Computed properties of HfZr2Nb2N5 (I4mm)

This crystal was derived from HfTa2Nb2N5 (I4mm; itself made from NbN by substitution) by replacing Ta by Zr.

We optimised the atoms and lattice with plane-wave PBEsol in VASP, keeping the symmetry. For comparison we relaxed it with the machine-learned potential SevenNet-l3i5.

Computing times, on virtual CPUs of a shared server
Method | k-points | One run
PBEsol (VASP) | 10×10×10 | 3.2 min on 2 CPUs
SCAN (VASP) | 10×10×10 | 6.8 min on 2 CPUs
SevenNet-l3i5 | n/a | 1.2 s on 1 CPU
One run is the wall time to compute the 10-atom cell from scratch, at fixed geometry with those k-points, plus any analysis of its bands, orbitals and charges, which differs between methods.

A machine-learned potential finds that this structure, once disturbed, distorts and gains at least 6 meV per atom. The density of states is a broadened average over interpolated bands, and can be 20% or more from the value at the Fermi level itself.

data_HfZr2Nb2N5
_symmetry_space_group_name_H-M 'I4mm'
_symmetry_Int_Tables_number 107
_cell_length_a 3.159
_cell_length_b 3.159
_cell_length_c 22.405
_cell_angle_alpha 90
_cell_angle_beta 90
_cell_angle_gamma 90
loop_
_atom_site_label
_atom_site_fract_x
_atom_site_fract_y
_atom_site_fract_z
N1 0 0 0.9977
N2 0 0 0.6023
N3 0 0 0.1999
N4 0 0 0.7992
N5 0 0 0.4012
Nb1 0 0 0.301
Nb2 0 0 0.5012
Hf1 0 0 0.7024
Zr1 0 0 0.0964
Zr2 0 0 0.8986

At 0 K, SevenNet-l3i5 finds no imaginary vibration in a supercell of 40 atoms.

Formation energy (eV/atom): PBEsol gives −1.674, SevenNet-l3i5 gives −1.437
Volume per atom (Å³): PBEsol gives 11.18, SevenNet-l3i5 gives 11.66
Bulk modulus (GPa): SevenNet-l3i5 gives 267
Density of states at E_F (states/eV per atom): PBEsol gives 0.34

It has no band gap in PBEsol, and the states at the Fermi level are mainly Nb d and Zr d.